Relaxed structures: CoGeTe

Films of CoGeTe with (001) faces were cut to different thicknesses. Each has the bulk's composition, and bare surfaces. The in-plane lattice was held at the bulk's, and all atoms relaxed.

CoGeTe (Pbca), relaxed in HSE06:
{"group": "Pbca", "cell": {"a": 6.166, "b": 6.186, "c": 10.984}, "sites": [["Co", "8c", 0.0002, 0.1101, 0.1121], ["Ge", "8c", 0.1626, 0.2267, 0.9307], ["Te", "8c", 0.1196, 0.0104, 0.6746]]}

The (001) surface of CoGeTe (Pbca), 5.5 Å film, relaxed in HSE06:
12
Lattice="6.1663 0 0 0 6.1854 0 0 0 16.8692" pbc="T T F"
Te 0.755 2.963 6.471
Te 2.328 6.056 6.471
Co 0.04 0.715 7.293
Co 3.043 3.808 7.293
Ge 4.045 1.646 7.626
Ge 5.204 4.739 7.626
Ge 0.962 1.446 9.243
Ge 2.121 4.539 9.243
Co 3.123 2.377 9.576
Co 6.126 5.47 9.576
Te 3.839 0.129 10.399
Te 5.411 3.222 10.399

The (001) surface of CoGeTe (Pbca), 5.5 Å film, relaxed in PBEsol:
12
Lattice="6.1119 0 0 0 6.1592 0 0 0 16.8692" pbc="T T F"
Te 0.779 2.937 6.473
Te 2.277 6.017 6.473
Co 0.111 0.743 7.334
Co 2.945 3.822 7.334
Ge 4.103 1.731 7.533
Ge 5.065 4.811 7.533
Ge 1.047 1.348 9.336
Ge 2.009 4.428 9.336
Co 3.167 2.337 9.535
Co 6.001 5.416 9.535
Te 3.835 0.142 10.396
Te 5.333 3.222 10.396

The (001) surface of CoGeTe (Pbca), 5.5 Å film, relaxed in r2SCAN:
12
Lattice="6.1677 0 0 0 6.2089 0 0 0 16.8692" pbc="T T F"
Te 0.767 2.997 6.431
Te 2.317 6.102 6.431
Co 0.08 0.783 7.315
Co 3.004 3.888 7.315
Ge 4.078 1.739 7.551
Ge 5.173 4.843 7.551
Ge 0.995 1.366 9.318
Ge 2.089 4.47 9.318
Co 3.163 2.321 9.554
Co 6.088 5.425 9.554
Te 3.851 0.107 10.438
Te 5.401 3.211 10.438

The (001) surface of CoGeTe (Pbca), 5.5 Å film, relaxed in r2SCAN+rVV10:
12
Lattice="6.1501 0 0 0 6.1923 0 0 0 16.8692" pbc="T T F"
Te 0.765 2.987 6.438
Te 2.31 6.083 6.438
Co 0.079 0.777 7.318
Co 2.996 3.873 7.318
Ge 4.069 1.732 7.552
Ge 5.156 4.828 7.552
Ge 0.994 1.364 9.318
Ge 2.081 4.46 9.318
Co 3.154 2.319 9.552
Co 6.071 5.415 9.552
Te 3.84 0.109 10.431
Te 5.385 3.206 10.431

The (001) surface of CoGeTe (Pbca), 11.0 Å film, relaxed in HSE06:
24
Lattice="6.1663 0 0 0 6.1854 0 0 0 22.3671" pbc="T T F"
Te 0.735 2.971 6.471
Te 2.348 6.063 6.471
Co 0.023 0.715 7.282
Co 3.06 3.808 7.282
Ge 4.037 1.665 7.649
Ge 5.213 4.758 7.649
Ge 1.013 1.436 9.191
Ge 2.07 4.529 9.191
Co 3.091 2.419 9.666
Co 6.159 5.512 9.666
Te 3.819 0.072 10.354
Te 5.43 3.165 10.354
Te 0.736 0.072 12.013
Te 2.347 3.165 12.013
Co 0.008 2.419 12.701
Co 3.076 5.512 12.701
Ge 4.096 1.436 13.176
Ge 5.153 4.529 13.176
Ge 0.954 1.665 14.718
Ge 2.129 4.758 14.718
Co 3.106 0.715 15.085
Co 6.143 3.808 15.085
Te 3.818 2.971 15.896
Te 5.431 6.063 15.896

The (001) surface of CoGeTe (Pbca), 11.0 Å film, relaxed in PBEsol:
24
Lattice="6.1119 0 0 0 6.1592 0 0 0 22.3671" pbc="T T F"
Te 0.756 2.923 6.475
Te 2.3 6.003 6.475
Co 0.048 0.703 7.307
Co 3.008 3.783 7.307
Ge 4.046 1.687 7.62
Ge 5.122 4.767 7.62
Ge 1.039 1.42 9.203
Ge 2.017 4.5 9.203
Co 3.088 2.419 9.665
Co 6.08 5.499 9.665
Te 3.78 0.086 10.368
Te 5.388 3.166 10.368
Te 0.724 0.086 11.999
Te 2.332 3.166 11.999
Co 0.032 2.419 12.702
Co 3.024 5.499 12.702
Ge 4.095 1.42 13.164
Ge 5.073 4.5 13.164
Ge 0.99 1.687 14.748
Ge 2.066 4.767 14.748
Co 3.104 0.703 15.061
Co 6.064 3.783 15.061
Te 3.812 2.923 15.892
Te 5.356 6.003 15.892

The (001) surface of CoGeTe (Pbca), 11.0 Å film, relaxed in r2SCAN:
24
Lattice="6.1677 0 0 0 6.2089 0 0 0 22.3671" pbc="T T F"
Te 0.738 2.973 6.405
Te 2.346 6.077 6.405
Co 0.033 0.733 7.266
Co 3.051 3.838 7.266
Ge 4.047 1.699 7.588
Ge 5.204 4.803 7.588
Ge 1.021 1.425 9.178
Ge 2.063 4.53 9.178
Co 3.098 2.418 9.64
Co 6.153 5.522 9.64
Te 3.815 0.065 10.351
Te 5.437 3.169 10.351
Te 0.731 0.065 12.016
Te 2.353 3.169 12.016
Co 0.014 2.418 12.727
Co 3.069 5.522 12.727
Ge 4.105 1.425 13.189
Ge 5.147 4.53 13.189
Ge 0.964 1.699 14.779
Ge 2.12 4.803 14.779
Co 3.117 0.733 15.101
Co 6.135 3.838 15.101
Te 3.822 2.973 15.962
Te 5.429 6.077 15.962

The (001) surface of CoGeTe (Pbca), 11.0 Å film, relaxed in r2SCAN+rVV10:
24
Lattice="6.1501 0 0 0 6.1923 0 0 0 22.3671" pbc="T T F"
Te 0.738 2.961 6.424
Te 2.337 6.058 6.424
Co 0.032 0.727 7.28
Co 3.043 3.823 7.28
Ge 4.038 1.692 7.601
Ge 5.187 4.788 7.601
Ge 1.018 1.425 9.187
Ge 2.057 4.521 9.187
Co 3.09 2.415 9.649
Co 6.135 5.511 9.649
Te 3.805 0.069 10.355
Te 5.42 3.165 10.355
Te 0.73 0.069 12.012
Te 2.345 3.165 12.012
Co 0.015 2.415 12.718
Co 3.06 5.511 12.718
Ge 4.093 1.425 13.18
Ge 5.132 4.521 13.18
Ge 0.963 1.692 14.766
Ge 2.112 4.788 14.766
Co 3.108 0.727 15.087
Co 6.118 3.823 15.087
Te 3.813 2.961 15.943
Te 5.412 6.058 15.943

The (001) surface of CoGeTe (Pbca), 16.5 Å film, relaxed in HSE06:
36
Lattice="6.1663 0 0 0 6.1854 0 0 0 27.8649" pbc="T T F"
Te 0.737 2.978 6.477
Te 2.347 6.071 6.477
Co 0.022 0.725 7.287
Co 3.061 3.817 7.287
Ge 4.036 1.674 7.652
Ge 5.214 4.767 7.652
Ge 1.014 1.437 9.198
Ge 2.069 4.529 9.198
Co 3.09 2.421 9.67
Co 6.159 5.514 9.67
Te 3.824 0.074 10.359
Te 5.426 3.167 10.359
Te 0.732 0.069 12.016
Te 2.351 3.161 12.016
Co 0.003 2.416 12.701
Co 3.08 5.509 12.701
Ge 4.086 1.408 13.175
Ge 5.163 4.5 13.175
Ge 1.003 1.685 14.69
Ge 2.08 4.778 14.69
Co 3.087 0.677 15.164
Co 6.163 3.769 15.164
Te 3.815 3.024 15.849
Te 5.434 6.117 15.849
Te 0.74 3.019 17.506
Te 2.343 6.111 17.506
Co 0.007 0.671 18.195
Co 3.076 3.764 18.195
Ge 4.097 1.656 18.667
Ge 5.152 4.749 18.667
Ge 0.953 1.419 20.213
Ge 2.131 4.511 20.213
Co 3.105 2.368 20.578
Co 6.144 5.461 20.578
Te 3.82 0.114 21.388
Te 5.43 3.207 21.388

The (001) surface of CoGeTe (Pbca), 16.5 Å film, relaxed in PBEsol:
36
Lattice="6.1119 0 0 0 6.1592 0 0 0 27.8649" pbc="T T F"
Te 0.756 2.939 6.474
Te 2.3 6.018 6.474
Co 0.048 0.719 7.306
Co 3.008 3.799 7.306
Ge 4.044 1.702 7.619
Ge 5.124 4.782 7.619
Ge 1.039 1.428 9.204
Ge 2.017 4.508 9.204
Co 3.086 2.43 9.662
Co 6.082 5.51 9.662
Te 3.785 0.094 10.37
Te 5.383 3.174 10.37
Te 0.716 0.082 12.001
Te 2.34 3.162 12.001
Co 0.017 2.424 12.705
Co 3.039 5.503 12.705
Ge 4.081 1.399 13.184
Ge 5.087 4.478 13.184
Ge 1.025 1.681 14.681
Ge 2.031 4.761 14.681
Co 3.073 0.656 15.159
Co 6.095 3.735 15.159
Te 3.772 2.998 15.864
Te 5.395 6.077 15.864
Te 0.729 2.985 17.495
Te 2.327 6.065 17.495
Co 0.03 0.65 18.203
Co 3.026 3.729 18.203
Ge 4.095 1.651 18.661
Ge 5.073 4.731 18.661
Ge 0.988 1.377 20.246
Ge 2.068 4.457 20.246
Co 3.104 2.36 20.559
Co 6.064 5.44 20.559
Te 3.812 0.141 21.391
Te 5.356 3.221 21.391

The (001) surface of CoGeTe (Pbca), 16.5 Å film, relaxed in r2SCAN:
36
Lattice="6.1677 0 0 0 6.2089 0 0 0 27.8649" pbc="T T F"
Te 0.738 2.989 6.371
Te 2.346 6.094 6.371
Co 0.032 0.751 7.233
Co 3.051 3.855 7.233
Ge 4.046 1.715 7.555
Ge 5.206 4.819 7.555
Ge 1.021 1.434 9.147
Ge 2.063 4.538 9.147
Co 3.097 2.428 9.606
Co 6.155 5.533 9.606
Te 3.819 0.073 10.322
Te 5.433 3.178 10.322
Te 0.724 0.063 11.986
Te 2.36 3.167 11.986
Co 0.004 2.423 12.697
Co 3.08 5.528 12.697
Ge 4.091 1.404 13.172
Ge 5.16 4.509 13.172
Ge 1.007 1.7 14.693
Ge 2.076 4.804 14.693
Co 3.087 0.681 15.168
Co 6.164 3.785 15.168
Te 3.808 3.041 15.879
Te 5.444 6.146 15.879
Te 0.735 3.031 17.543
Te 2.349 6.135 17.543
Co 0.013 0.676 18.259
Co 3.071 3.78 18.259
Ge 4.105 1.671 18.718
Ge 5.147 4.775 18.718
Ge 0.962 1.39 20.31
Ge 2.122 4.494 20.31
Co 3.116 2.354 20.632
Co 6.135 5.458 20.632
Te 3.822 0.115 21.494
Te 5.43 3.219 21.494

The (001) surface of CoGeTe (Pbca), 16.5 Å film, relaxed in r2SCAN+rVV10:
36
Lattice="6.1501 0 0 0 6.1923 0 0 0 27.8649" pbc="T T F"
Te 0.738 2.977 6.405
Te 2.337 6.073 6.405
Co 0.032 0.743 7.261
Co 3.043 3.839 7.261
Ge 4.036 1.707 7.582
Ge 5.189 4.803 7.582
Ge 1.019 1.432 9.17
Ge 2.056 4.529 9.17
Co 3.089 2.424 9.629
Co 6.136 5.521 9.629
Te 3.809 0.077 10.34
Te 5.416 3.173 10.34
Te 0.723 0.066 11.995
Te 2.352 3.162 11.995
Co 0.005 2.42 12.702
Co 3.07 5.516 12.702
Ge 4.081 1.404 13.174
Ge 5.144 4.5 13.174
Ge 1.006 1.692 14.691
Ge 2.069 4.789 14.691
Co 3.08 0.676 15.163
Co 6.145 3.772 15.163
Te 3.798 3.03 15.869
Te 5.427 6.126 15.869
Te 0.734 3.02 17.525
Te 2.341 6.116 17.525
Co 0.014 0.672 18.236
Co 3.061 3.768 18.236
Ge 4.094 1.664 18.694
Ge 5.131 4.76 18.694
Ge 0.961 1.389 20.283
Ge 2.114 4.485 20.283
Co 3.107 2.353 20.603
Co 6.118 5.449 20.603
Te 3.813 0.119 21.46
Te 5.412 3.215 21.46
